Relaxed structures: La2Cu2O5

In La2Cu2O5, one La atom in 8 was replaced by Zr, Ba or Hf. All runs used one cell of 36 atoms, in which the atoms and the lattice relaxed.

Ba substituting for La in La2Cu2O5 (P42/m), 1 in 8, relaxed in r2SCAN:
36
Lattice="6.7118 0.0324 5.5337 0.0324 6.6878 5.5337 -6.7118 -0.0324 5.5337" pbc="T T T"
La -1.798 0.703 2.764
O 2.707 1.435 4.098
O -0.008 0.004 4.17
O -1.425 2.726 4.188
La 0.733 1.778 5.534
Cu -2.723 2.121 5.534
Cu 3.891 2.143 5.534
La -0.7 4.865 5.534
O -0.008 0.004 6.897
O -1.425 2.726 6.88
O 5.128 2.785 6.897
O 1.546 3.946 6.867
O -2.729 5.202 6.942
O 2.707 1.435 6.969
O -3.849 1.482 6.996
O -0.028 6.534 6.979
La -1.798 0.703 8.303
Cu -4.528 2.744 8.299
Cu 2.184 2.777 8.302
Cu -2.134 3.935 8.285
Cu 4.578 3.968 8.316
La 1.81 5.981 8.282
O 2.862 1.514 9.605
O -2.691 5.25 9.627
O -1.584 2.753 9.704
O -5.166 3.914 9.734
O 1.53 4.043 9.693
O 3.983 5.234 9.659
Ba 0.693 1.816 11.067
Cu -3.888 4.549 11.067
Cu 2.788 4.606 11.067
La -0.692 4.897 11.067
O 1.53 4.043 12.442
O -2.691 5.25 12.508
La 1.81 5.981 13.852
O -0.028 6.534 15.156

Ba substituting for La in La2Cu2O5 (P42/m), 1 in 8, relaxed in PBEsol:
36
Lattice="6.6524 0.0303 5.5028 0.0303 6.6301 5.5028 -6.6524 -0.0303 5.5028" pbc="T T T"
La -1.78 0.697 2.748
O -0.006 0.002 4.146
O 2.689 1.416 4.077
O -1.405 2.7 4.167
La 0.725 1.763 5.503
Cu -2.703 2.1 5.503
Cu 3.859 2.129 5.503
La -0.697 4.822 5.503
O -1.405 2.7 6.838
O 1.51 3.913 6.826
O -0.006 0.002 6.86
O 2.689 1.416 6.929
O 5.101 2.761 6.857
O -2.704 5.173 6.908
O -0.028 6.482 6.938
O -3.822 1.452 6.962
Cu -2.117 3.902 8.239
La 1.794 5.93 8.235
La -1.78 0.697 8.258
Cu -4.488 2.724 8.253
Cu 2.164 2.754 8.255
Cu 4.535 3.932 8.27
O 2.831 1.482 9.546
O 1.504 4.007 9.641
O -2.673 5.214 9.575
O 3.948 5.204 9.6
O -1.551 2.73 9.652
O -5.142 3.882 9.682
Ba 0.689 1.798 11.006
Cu -3.858 4.51 11.006
Cu 2.761 4.565 11.006
La -0.685 4.851 11.006
O 1.504 4.007 12.371
O -2.673 5.214 12.436
La 1.794 5.93 13.777
O -0.028 6.482 15.074
